Computed properties of Au2Zn2In (I4/mmm)

The starting structure is a calculated one from the Alexandria database (agm002950949).

How was it computed?
The geometry is from r2SCAN (our DFT code, 500 eV cutoff) under symmetry constraints. Values from PBEsol (our DFT code) and the machine-learned potential PET-OMat-S follow a separate relaxation.

Computing times, on virtual CPUs of a shared AMD EPYC server
Method | k-points | One run
r2SCAN (our DFT code) | 11×11×11 | 52 s on 1 CPU
r2SCAN (VASP) | 11×11×11 | not given
PBEsol (our DFT code) | 11×11×11 | 37 s on 1 CPU
r2SCAN+D3(BJ)+SOC (our DFT code) | 11×11×11 | 54 s on 2 CPUs
HSE06 (our DFT code) | 10×10×10 | 52 s on 12 CPUs
PET-OMat-S | n/a | under 1 s on 1 CPU
One run is the wall time to compute the 5-atom cell from scratch, at fixed geometry with those k-points, plus any analysis of its bands, orbitals and charges, which differs between methods.

The density of states is a broadened average over interpolated bands, and can be 20% or more from the value at the Fermi level itself.

Where are the atoms?
data_Au2Zn2In
_symmetry_space_group_name_H-M 'I4/mmm'
_symmetry_Int_Tables_number 139
_cell_length_a 3.731
_cell_length_b 3.731
_cell_length_c 13.177
_cell_angle_alpha 90
_cell_angle_beta 90
_cell_angle_gamma 90
loop_
_atom_site_label
_atom_site_fract_x
_atom_site_fract_y
_atom_site_fract_z
Zn1 0 0.5 0.25
In1 0 0 0
Au1 0 0 0.3927

What is known of its stability?
At 0 K, PBEsol finds almost no stiffness against one strain.

What does the calculation predict?
Formation energy (eV/atom): r2SCAN gives −0.187, PBEsol gives −0.164, PET-OMat-S gives −0.192
Volume per atom (Å³): r2SCAN gives 18.34, PBEsol gives 17.89, PET-OMat-S gives 19.17
Density of states at E_F (states/eV per atom): r2SCAN gives 0.32, PBEsol gives 0.32
Highest phonon at Γ (cm⁻¹): PBEsol gives 193, PET-OMat-S gives 173

It has no band gap in r2SCAN. It has none in HSE06 either.